Trigonal LaTaP2F2 from first principles

LaTaP2F2 was built from GdTaP2Cl2 (R-3m; itself made from CeO2 by substitution) by replacing Gd by La, then replacing Cl by F.

Method
Structure relaxed by PBE in our DFT code.

Computing times, on virtual CPUs of a shared Intel Xeon (Granite Rapids) server
Method | k-points | One run
PBE (our DFT code) | 11×11×11 | 72 s on 1 CPU
r2SCAN (our DFT code) | 11×11×11 | 3.5 min on 2 CPUs
One run is the wall time to compute the 6-atom cell from scratch, at fixed geometry with those k-points, plus any analysis of its bands, orbitals and charges, which differs between methods.

The cell's proportions changed by 36% as it relaxed. A machine-learned potential finds that this structure, once disturbed, distorts and gains at least 321 meV per atom. The density of states is a broadened average over interpolated bands, and can be 20% or more from the value at the Fermi level itself. The orbitals' densities at the program's own Fermi level add up to more than the PBE density of states. Two such values in three are over 10% too low, and some by half. The formation energy's elemental references include orthorhombic P.

Properties
Formation energy (eV/atom): PBE gives −1.411
Volume per atom (Å³): PBE gives 19.27
Density of states at E_F (states/eV per atom): PBE gives 0.06

It has no band gap in PBE, and the states at the Fermi level are mainly P p and Ta d. Local-orbital rev-vdW-DF2 in the program CP2K has no result, as its relaxation didn't settle in 14 steps. The machine-learned potential SevenNet-l3i5 has no result, as it relaxes the parent to another structure.

Structure
The crystal is trigonal (R-3m). Its primitive cell in extended XYZ format, in Å:
6
Lattice="2.0031 3.4694 0 -2.0031 3.4694 0 0 -2.313 8.3166" pbc="T T T"
P 0 2.313 1.78
P 0 2.313 6.536
F 0 0 4.191
F 0 4.626 4.125
La 0 0 0
Ta 0 2.313 4.158